Relaxed structures: Ta2NbW2C5

Biaxial strain was applied to Ta2NbW2C5 in the (0001) plane. Positive strain is tensile. Indices refer to the conventional cell of the ordered crystal (R-3m). The atoms and the rest of the lattice relaxed, so that the only stress is the imposed one.

Ta2NbW2C5 (R-3m), -3% biaxial strain in the (0001) plane, relaxed in PBEsol (VASP):
{"group": "R-3m", "cell": {"a": 3.02, "c": 39.146}, "sites": [["C", "3b", 0, 0, 0.5], ["C", "6c", 0, 0, 0.1014], ["C", "6c", 0, 0, 0.299], ["Nb", "3a", 0, 0, 0], ["Ta", "6c", 0, 0, 0.4009], ["W", "6c", 0, 0, 0.2002]]}

Ta2NbW2C5 (R-3m), -1.5% biaxial strain in the (0001) plane, relaxed in PBEsol (VASP):
{"group": "R-3m", "cell": {"a": 3.067, "c": 38.649}, "sites": [["C", "3b", 0, 0, 0.5], ["C", "6c", 0, 0, 0.1015], ["C", "6c", 0, 0, 0.2989], ["Nb", "3a", 0, 0, 0], ["Ta", "6c", 0, 0, 0.401], ["W", "6c", 0, 0, 0.2002]]}

Ta2NbW2C5 (R-3m), +1.5% biaxial strain in the (0001) plane, relaxed in PBEsol (VASP):
{"group": "R-3m", "cell": {"a": 3.161, "c": 37.743}, "sites": [["C", "3b", 0, 0, 0.5], ["C", "6c", 0, 0, 0.1019], ["C", "6c", 0, 0, 0.2988], ["Nb", "3a", 0, 0, 0], ["Ta", "6c", 0, 0, 0.4012], ["W", "6c", 0, 0, 0.2002]]}

Ta2NbW2C5 (R-3m), +3% biaxial strain in the (0001) plane, relaxed in PBEsol (VASP):
{"group": "R-3m", "cell": {"a": 3.207, "c": 37.285}, "sites": [["C", "3b", 0, 0, 0.5], ["C", "6c", 0, 0, 0.1021], ["C", "6c", 0, 0, 0.2988], ["Nb", "3a", 0, 0, 0], ["Ta", "6c", 0, 0, 0.4013], ["W", "6c", 0, 0, 0.1999]]}

Ta2NbW2C5 (R-3m), +3% biaxial strain in the (0001) plane, other dimensions held, relaxed in PBEsol (VASP):
{"group": "R-3m", "cell": {"a": 3.207, "c": 38.193}, "sites": [["C", "3b", 0, 0, 0.5], ["C", "6c", 0, 0, 0.102], ["C", "6c", 0, 0, 0.2987], ["Nb", "3a", 0, 0, 0], ["Ta", "6c", 0, 0, 0.4013], ["W", "6c", 0, 0, 0.2003]]}
